Triclinic NaV8O13 from first principles

The starting structure is that of NaTi8O13 (R-3), with Ti replaced by V.

VASP relaxed the atoms and the lattice in PBE+U, with PBE PAW potentials (O, Na_pv, V_pv), a 520 eV cutoff, Gaussian smearing of 0.05 eV, U = 3.25 eV on V d and 4×4×4 k-points along the computed cell's own vectors. r2SCAN was run once at that geometry, with no U, from the same starting spins. The spins are collinear and spin–orbit coupling is left out, so no moment has an orbital part. An atom's moment is the part within a sphere round it, so the atoms' moments needn't add up to the cell's. In a test, such moments on V to Ni lay typically 0.2 to 0.4 μB from measured ordered moments. In a test, a search of spin orders like the one below ended with antiparallel spins for three in four known antiferromagnets, and with parallel ones for seven in eight ferromagnets.

Computing times, on virtual CPUs of a shared server
Method | k-points | Work | Runs | Total CPU time
PBE+U (VASP) | 4×4×4 | 1 cell of 22 atoms, relaxed | 25 | 27 h
r2SCAN (VASP) | 4×4×4 | 1 cell of 22 atoms, fixed geometry | 1 | 2.9 h
A total includes any relaxation, mostly from another method's geometry, and further runs for band edges, spin states, other properties or references, whose cells and meshes can differ.

The PBE+U formation energy is against the pure elements, each relaxed by the same method but with no U on V. It includes the fitted corrections of Wang et al. (2021) that the Materials Project uses: −0.687 eV for each O and −1.700 eV for each V. In a test on known compounds, such values lay typically 0.05 eV per atom from measured enthalpies, and over 0.18 in one case of ten. It doesn't show whether the crystal is stable against other compounds.

The crystal is triclinic (P1). Its 22-atom cell in fractional coordinates:
a, b, c = 6.559, 6.528, 6.562 Å; α, β, γ = 74.84°, 73.85°, 74.45°
O 0.9975 0.0011 0.0028
O 0.1732 0.2431 0.5901
O 0.583 0.1811 0.2487
O 0.2466 0.5847 0.1782
O 0.8106 0.7495 0.4261
O 0.4247 0.8216 0.752
O 0.75 0.4291 0.8248
O 0.3472 0.1942 0.9623
O 0.9496 0.3498 0.203
O 0.1909 0.9532 0.3506
O 0.6506 0.7994 0.0452
O 0.041 0.6514 0.8075
O 0.801 0.0282 0.6628
Na 0.5243 0.5154 0.4157
V 0.6708 0.1312 0.9515
V 0.9475 0.675 0.1358
V 0.1327 0.9392 0.6757
V 0.3233 0.8702 0.0566
V 0.0626 0.324 0.8734
V 0.8645 0.0519 0.3321
V 0.256 0.2637 0.2738
V 0.7297 0.7242 0.7414

Spin moments in μB, in the same order of atoms:
PBE+U: 0.00 −0.01 0.01 0.00 −0.01 0.00 0.04 −0.03 −0.03 −0.04 0.03 0.03 0.04 0.00 −1.84 −1.84 −1.85 1.85 1.87 1.86 1.84 −1.01
r2SCAN: 0.00 −0.04 0.00 −0.02 0.01 0.00 0.06 −0.05 −0.04 −0.04 0.04 0.04 0.05 0.00 −1.77 −1.74 −1.75 1.76 1.82 1.79 1.68 −1.13

Property | Method and value
Net spin moment of the 22-atom cell | PBE+U gives 1.00 μB, r2SCAN gives 0.74 μB
Formation energy | PBE+U gives −2.450 eV/atom
Volume | PBE+U gives 11.57 Å³ per atom

In PBE+U the state given has antiparallel spins that don't cancel, and a gap at the computed k-points. Its spins started with sizes of 3 μB on V. The crystal was first relaxed from a start with parallel spins, and two other patterns of signs were then tried at that geometry. The lower lay 79 meV per atom of V below the first state, so it was relaxed in its turn and was taken further. The first had parallel spins, with a net moment of 15.00 μB for this cell. An order that wasn't tried may lie lower. While the symmetry was kept, the lowest of these states had partly filled d levels and no gap. So it was relaxed again with no symmetry, which lets the d orbitals fill otherwise. That lowered it by 25 meV per atom, and gave the structure and values here. The orders weren't compared again. Any distortions of under 0.02 Å were then averaged out. The crystal started in the space group R-3 and ended in P1. That change may belong to this one state at 0 K, and need not be seen in a sample.